Relaxed structures: Ti3VC2N2

In Ti3VC2N2, every Ti atom was replaced by Zr, Nb or W. Each began in the structure of Ti3VC2N2, and the atoms and the lattice relaxed within its symmetry.

Ti3VC2N2 (R-3m), relaxed in r2SCAN (our DFT code):
{"group": "R-3m", "cell": {"a": 3.002, "c": 29.407}, "sites": [["C", "6c", 0, 0, 0.1234], ["N", "6c", 0, 0, 0.3727], ["Ti", "3b", 0, 0, 0.5], ["Ti", "6c", 0, 0, 0.2514], ["V", "3a", 0, 0, 0]]}

Ti3VC2N2 (R-3m), relaxed in PBEsol (our DFT code):
{"group": "R-3m", "cell": {"a": 2.981, "c": 29.19}, "sites": [["C", "6c", 0, 0, 0.1235], ["N", "6c", 0, 0, 0.3727], ["Ti", "3b", 0, 0, 0.5], ["Ti", "6c", 0, 0, 0.2516], ["V", "3a", 0, 0, 0]]}

Ti3VC2N2 (R-3m), relaxed in AM05 (VASP):
{"group": "R-3m", "cell": {"a": 2.981, "c": 29.2}, "sites": [["C", "6c", 0, 0, 0.1235], ["N", "6c", 0, 0, 0.3727], ["Ti", "3b", 0, 0, 0.5], ["Ti", "6c", 0, 0, 0.2516], ["V", "3a", 0, 0, 0]]}

Zr3VC2N2 (R-3m), not the ground state, relaxed in PBEsol (our DFT code) (doubtful):
{"group": "R-3m", "cell": {"a": 3.201, "c": 30.832}, "sites": [["C", "6c", 0, 0, 0.1218], ["N", "6c", 0, 0, 0.3687], ["V", "3a", 0, 0, 0], ["Zr", "3b", 0, 0, 0.5], ["Zr", "6c", 0, 0, 0.2548]]}

Nb3VC2N2 (R-3m), relaxed in PBEsol (our DFT code):
{"group": "R-3m", "cell": {"a": 3.082, "c": 29.944}, "sites": [["C", "6c", 0, 0, 0.1228], ["N", "6c", 0, 0, 0.3702], ["Nb", "3b", 0, 0, 0.5], ["Nb", "6c", 0, 0, 0.2527], ["V", "3a", 0, 0, 0]]}

W3VC2N2 (R-3m), unstable to distortion according to a learned potential, relaxed in PBEsol (our DFT code):
{"group": "R-3m", "cell": {"a": 3.021, "c": 29.636}, "sites": [["C", "6c", 0, 0, 0.1232], ["N", "6c", 0, 0, 0.3709], ["V", "3a", 0, 0, 0], ["W", "3b", 0, 0, 0.5], ["W", "6c", 0, 0, 0.2521]]}

W3VC2N2 (R-3m), unstable to distortion according to a learned potential, relaxed in AM05 (VASP):
{"group": "R-3m", "cell": {"a": 3.017, "c": 29.594}, "sites": [["C", "6c", 0, 0, 0.1233], ["N", "6c", 0, 0, 0.3709], ["V", "3a", 0, 0, 0], ["W", "3b", 0, 0, 0.5], ["W", "6c", 0, 0, 0.252]]}

W3VC2N2 (R-3m), held on the lattice of Ti3VC2N2, relaxed in r2SCAN (our DFT code):
{"group": "R-3m", "cell": {"a": 3.002, "c": 29.406}, "sites": [["C", "6c", 0, 0, 0.1233], ["N", "6c", 0, 0, 0.3709], ["V", "3a", 0, 0, 0], ["W", "3b", 0, 0, 0.5], ["W", "6c", 0, 0, 0.2519]]}

W3VC2N2 (R-3m), held on the lattice of Ti3VC2N2, relaxed in PBEsol (our DFT code):
{"group": "R-3m", "cell": {"a": 2.981, "c": 29.19}, "sites": [["C", "6c", 0, 0, 0.1231], ["N", "6c", 0, 0, 0.3705], ["V", "3a", 0, 0, 0], ["W", "3b", 0, 0, 0.5], ["W", "6c", 0, 0, 0.2525]]}
